Crystal record: K2Ca2I5Br (P1)

This crystal was built from KCaBr3 (R-3) by replacing 83.3% of the Br by I in an ordered pattern.

How was it computed?
Structure relaxed by HSE06 in a DFT program. Also run on that structure: the hybrid RS-DDH+SOC. Relaxed separately: r2SCAN.

Computing times, on virtual CPUs of a shared AMD EPYC server
Method | k-points | One run
HSE06 | 2×2×2 | 89 s on 1 CPU
r2SCAN | 5×5×5 | 3.1 min on 2 CPUs
r2SCAN+rVV10 | 5×5×5 | 75 s on 2 CPUs
RS-DDH+SOC | 3×3×3 | 5.1 min on 8 CPUs
One run is the wall time to compute the 10-atom cell from scratch, at fixed geometry with those k-points, plus any analysis of its bands, orbitals and charges, which differs between methods. One run of RS-DDH+SOC leaves out the run for its permittivity. Semilocal runs correct the energies, forces and stresses of HSE06 for a coarse k-mesh, and a single run's time leaves them out.

The formation energy's elemental references include the Br2 molecule and the I2 molecule. RS-DDH is a range-separated dielectric-dependent hybrid on PBE, with a quarter of exact exchange within the Thomas-Fermi range and a share 1/ε∞ beyond it. By the cell's electronic permittivity in r2SCAN, 1/ε∞ is 34.2%. The HSE06 k-mesh is coarse, which can put its gap about 0.05 eV off.

Where are the atoms?
The crystal is triclinic (P1). Its primitive cell in POSCAR format:
K2Ca2I5Br
1.0
4.0475 2.4187 7.8143
-4.068 2.5193 7.7944
0.0766 -4.596 7.7003
K Ca I Br
2 2 5 1
Direct
0.8568 0.8354 0.8846
0.1347 0.1535 0.1531
0.6711 0.6609 0.6472
0.334 0.3434 0.3305
0.4522 0.708 0.0673
0.5404 0.3017 0.9141
0.7042 0.065 0.4562
0.292 0.9369 0.5374
0.0666 0.4588 0.7099
0.9479 0.5365 0.2997

K has 1 Br at 3.33 to 3.52 and 5 I at 3.44 to 3.82 Å; Ca has 1 Br at 2.93 to 2.95 and 5 I at 3.12 to 3.19 Å.

What does the calculation predict?
Property | Method and value
Band gap (eV) | HSE06 gives 5.10, r2SCAN gives 4.81, RS-DDH+SOC gives 6.04
Formation energy (eV/atom) | HSE06 gives −1.860, r2SCAN gives −1.990
Volume per atom (Å³) | HSE06 gives 44.53, r2SCAN gives 43.75
Harmonic-mean electron mass (m_e) | r2SCAN gives 0.342

In HSE06 the gap is direct.

What is known of its stability?
At 0 K, HSE06 finds no imaginary vibration at the zone centre. Its HSE06 energy of mixing from KCaBr3 and KCaI3 in the R-3 structure is +3 meV/atom.